Orthorhombic TaNb3Mo3Pt from first principles

This crystal was built from Nb4Mo3Ru (Pmmm) by replacing Ru by Pt, then replacing 25% of the Nb by Ta in an ordered pattern.

How was it computed?
We optimised the atoms and lattice with plane-wave r2SCAN, keeping the symmetry. For comparison we relaxed it with the hybrid HSE06, PBEsol and the machine-learned potential MACE-MPA-0.

Computing times, on virtual CPUs of a shared AMD EPYC server
Method | k-points | One run
r2SCAN | 12×8×4 | 91 s on 1 CPU
PBEsol | 12×8×4 | 53 s on 1 CPU
r2SCAN+D3(BJ)-ATM | 12×8×4 | 66 s on 1 CPU
HSE06 | 10×7×3 | 64 s on 4 CPUs
MACE-MPA-0 | n/a | under 1 s on 1 CPU
One run is the wall time to compute the 8-atom cell from scratch, at fixed geometry with those k-points, plus any analysis of its bands, orbitals and charges, which differs between methods.

HSE06 tends to make a metal's bands too wide and its moments too large, so a GGA is often nearer to measurement. The density of states is a broadened average over interpolated bands, and can be 20% or more from the value at the Fermi level itself.

Where are the atoms?
The crystal is orthorhombic, Pmmm (No. 47), with a = 3.258 Å, b = 4.550 Å, c = 8.995 Å. Its sites are Ta 1a (0, 0, 0); Nb 1c (0, 0, 1/2), 2r (0, 1/2, 0.244); Mo 1f (1/2, 1/2, 0), 2s (1/2, 0, 0.257); Pt 1h (1/2, 1/2, 1/2).

What is known of its stability?
At 0 K, r2SCAN finds no imaginary vibration at the zone centre, though MACE-MPA-0 finds it unstable, with imaginary vibration in a supercell of 64 atoms (down to 66i cm⁻¹).

What does the calculation predict?
Property | r2SCAN | HSE06 | PBEsol | MACE-MPA-0
Formation energy (eV/atom) | −0.275 | −0.312 | −0.246 | −0.235
Volume per atom (Å³) | 16.67 | 16.48 | 16.32 | 16.92
Bulk modulus (GPa) | n/a | n/a | 240 | 242
Density of states within 0.4 eV of E_F (states/eV per atom) | 0.68 | 0.51 | 0.72 | n/a
Shear modulus (GPa) | n/a | n/a | 91 | 81
Debye temperature from elasticity (K) | n/a | n/a | 363 | 345

It has no band gap in r2SCAN, and the states at the Fermi level are mainly Nb d and Mo d. It has none in HSE06 either.